Orthorhombic HgFeBO4 from first principles

The starting structure is that of CaAlBO4 (Ccc2), with Al replaced by Fe, and Ca replaced by Hg.

Method
VASP relaxed the atoms and the lattice in PBE+U, with PBE PAW potentials (B, O, Fe_pv, Hg), a 520 eV cutoff, Gaussian smearing of 0.05 eV, U = 5.3 eV on Fe d and 3×3×4 k-points along the computed cell's own vectors. r2SCAN was run once at that geometry, with no U, from the same starting spins. The spins are collinear and spin–orbit coupling is left out, so no moment has an orbital part. An atom's moment is the part within a sphere round it, so the atoms' moments needn't add up to the cell's. In a test, such moments on V to Ni lay typically 0.2 to 0.4 μB from measured ordered moments. In a test, a search of spin orders like the one below ended with antiparallel spins for three in four known antiferromagnets, and with parallel ones for seven in eight ferromagnets.

Computing times, on virtual CPUs of a shared server
Method | k-points | Work | Runs | Total CPU time
PBE+U (VASP) | 3×3×4 | 1 cell of 28 atoms, relaxed | 9 | 5 h
r2SCAN (VASP) | 3×3×4 | 1 cell of 28 atoms, fixed geometry | 1 | 69 min
A total includes any relaxation, mostly from another method's geometry, and further runs for band edges, spin states, other properties or references, whose cells and meshes can differ.

The relaxed crystal lies within 0.1 Å of the higher symmetry Cccm. In a test of crystals so near a higher symmetry, about one in twenty had stopped over 1 meV per atom short of its minimum. The PBE+U formation energy is against the pure elements, each relaxed by the same method but with no U on Fe. It includes the fitted corrections of Wang et al. (2021) that the Materials Project uses: −0.687 eV for each O and −2.256 eV for each Fe. In a test on known compounds, such values lay typically 0.05 eV per atom from measured enthalpies, and over 0.18 in one case of ten. It doesn't show whether the crystal is stable against other compounds.

Results
Net spin moment of the 28-atom cell: PBE+U gives 0.00 μB, r2SCAN gives 0.00 μB
Formation energy: PBE+U gives −1.747 eV/atom
Volume: PBE+U gives 14.77 Å³ per atom

In PBE+U the state given has antiparallel spins that cancel, and a gap at the computed k-points. Its spins started with sizes of 5 μB on Fe. The crystal was first relaxed from a start with parallel spins, and two other patterns of signs were then tried at that geometry. The lower lay 98 meV per atom of Fe below the first state, so it was relaxed in its turn and is the one given. The first had parallel spins, with a net moment of 20.00 μB for this cell. An order that wasn't tried may lie lower. The relaxation kept the symmetry of the atoms and their starting spins. Any distortions of under 0.02 Å were then averaged out.

Structure
The crystal is orthorhombic (Ccc2). Its 28-atom cell in POSCAR format:
HgFeBO4
1.0
4.4306 -7.4214 0
4.4306 7.4214 0
0 0 6.2868
B O Fe Hg
4 16 4 4
Direct
0.8315 0.6227 0.5173
0.3773 0.1685 0.0173
0.6227 0.8315 0.0173
0.1685 0.3773 0.5173
0.5329 0.8027 0.2083
0.1799 0.7285 0.0154
0.5358 0.8054 0.8246
0.4642 0.1946 0.8246
0.8054 0.5358 0.3246
0.1946 0.4642 0.3246
0.2715 0.8201 0.5154
0.0998 0.1967 0.5207
0.8027 0.5329 0.7083
0.8201 0.2715 0.0154
0.9002 0.8033 0.5207
0.7285 0.1799 0.5154
0.1967 0.0998 0.0207
0.4671 0.1973 0.2083
0.1973 0.4671 0.7083
0.8033 0.9002 0.0207
0.7099 0.293 0.266
0.2901 0.707 0.266
0.293 0.7099 0.766
0.707 0.2901 0.766
0.048 0.2324 0.014
0.2324 0.048 0.514
0.952 0.7676 0.014
0.7676 0.952 0.514

Spin moments in μB, in the same order of atoms:
PBE+U: 0.00 0.00 0.00 0.00 −0.12 0.00 0.12 −0.12 0.12 −0.12 0.00 0.00 −0.12 0.00 0.00 0.00 0.00 0.12 0.12 0.00 4.20 −4.20 4.20 −4.20 0.00 0.00 0.00 0.00
r2SCAN: 0.00 0.00 0.00 0.00 −0.15 0.00 0.15 −0.15 0.15 −0.15 0.00 0.00 −0.15 0.00 0.00 0.00 0.00 0.15 0.15 0.00 3.98 −3.98 3.98 −3.98 0.00 0.00 0.00 0.00